Computed properties of BaCdPt2Al (I-4m2)

BaCdPt2Al was derived from BaMgPt2In (I-4m2) by replacing Mg by Cd, then replacing In by Al.

Our DFT code relaxed the cell in r2SCAN, with our DFT code's soft PAW datasets, plane waves to 500 eV, Gaussian smearing of 0.1 eV. A copy was also relaxed with the hybrid HSE06 (our DFT code), PBEsol (our DFT code) and the machine-learned potential SevenNet-l3i5.

Computing times, on virtual CPUs of a shared AMD EPYC server
Method | k-points | One run
r2SCAN (our DFT code) | 9×9×9 | 1.9 min on 1 CPU
PBEsol (our DFT code) | 9×9×9 | 48 s on 1 CPU
r2SCAN+D3(BJ)-ATM (our DFT code) | 9×9×9 | 48 s on 1 CPU
OFR2 (VASP) | 9×9×9 | not given
HSE06 (our DFT code) | 7×7×7 | 60 s on 4 CPUs
HSEsol (our DFT code) | 7×7×7 | 60 s on 4 CPUs
SevenNet-l3i5 | n/a | under 1 s on 1 CPU
One run is the wall time to compute the 5-atom cell from scratch, at fixed geometry with those k-points, plus any analysis of its bands, orbitals and charges, which differs between methods.

HSE06 tends to make a metal's bands too wide and its moments too large, so a GGA is often nearer to measurement. The density of states is a broadened average over interpolated bands, and can be 20% or more from the value at the Fermi level itself.

Formation energy (eV/atom): r2SCAN gives −0.744, HSE06 gives −0.739, PBEsol gives −0.642, SevenNet-l3i5 gives −0.710
Volume per atom (Å³): r2SCAN gives 22.51, HSE06 gives 22.55, PBEsol gives 21.86, SevenNet-l3i5 gives 23.02
Bulk modulus (GPa): HSE06 gives 82, PBEsol gives 90, SevenNet-l3i5 gives 76
Density of states at E_F (states/eV per atom): r2SCAN gives 0.44, HSE06 gives 0.38, PBEsol gives 0.46
Shear modulus (GPa): PBEsol gives 21, SevenNet-l3i5 gives 17
Debye temperature from elasticity (K): PBEsol gives 175, SevenNet-l3i5 gives 158
Highest phonon at Γ (cm⁻¹): r2SCAN gives 215, HSE06 gives 214, PBEsol gives 220, SevenNet-l3i5 gives 207

It has no band gap in r2SCAN. It has none in HSE06 or HSEsol either.

At 0 K, r2SCAN finds no imaginary vibration at the zone centre.

The crystal is tetragonal (I-4m2). Its primitive cell in POSCAR format:
BaCdPt2Al
1.0
2.2031 2.2031 5.7971
2.2032 -2.2032 5.7971
4.4063 0 0
Cd Al Ba Pt
1 1 1 2
Direct
0.25 0.25 0.25
0.75 0.75 0.75
0 0 0
0.3812 0.3812 0.6188
0.6188 0.6188 0.3812